Relaxed structures: BaSrTi2O6

One point defect at a time was put into BaSrTi2O6: O vacancy (site 1 of 4); Ti vacancy (5-fold site). The perfect cell has 30 atoms. Its lattice was held, and the atoms relaxed.

A neutral O vacancy (site 1 of 4) in BaSrTi2O6 (P4mm), 30-atom cell, spin-polarized, relaxed in PBE (VASP):
29
Lattice="-3.9667 -3.9667 0 0 0 -8.195 7.9334 -3.9667 0" pbc="T T T"
O 2.015 -4.114 -7.862
O 5.95 -3.967 -7.892
O -2.015 -3.819 -7.862
O 0.107 -1.994 -7.87
O 3.86 -1.972 -7.87
Ti 0 -3.967 -7.757
Ti 3.953 -3.828 -7.771
Ti 0.014 -0.139 -7.771
O 3.949 -7.809 -5.942
O 3.985 -4.091 -5.942
O 0 -3.967 -5.896
Sr 1.978 -5.935 -5.704
Sr -1.978 -1.998 -5.704
Sr 1.983 -1.983 -5.707
O 3.967 -5.95 -3.871
O -1.989 -3.97 -3.912
O 1.989 -3.964 -3.912
O 5.95 -3.967 -3.897
O -0.003 -1.966 -3.931
O 3.97 -2.001 -3.931
Ti 0 -3.967 -3.78
Ti 3.962 -7.918 -3.747
Ti 3.972 -3.982 -3.747
O 0 -3.967 -1.858
O 3.971 -7.92 -1.825
Ba 1.968 -5.948 -1.758
O 3.963 -3.98 -1.825
Ba -1.968 -1.986 -1.758
Ba 1.983 -1.983 -1.769
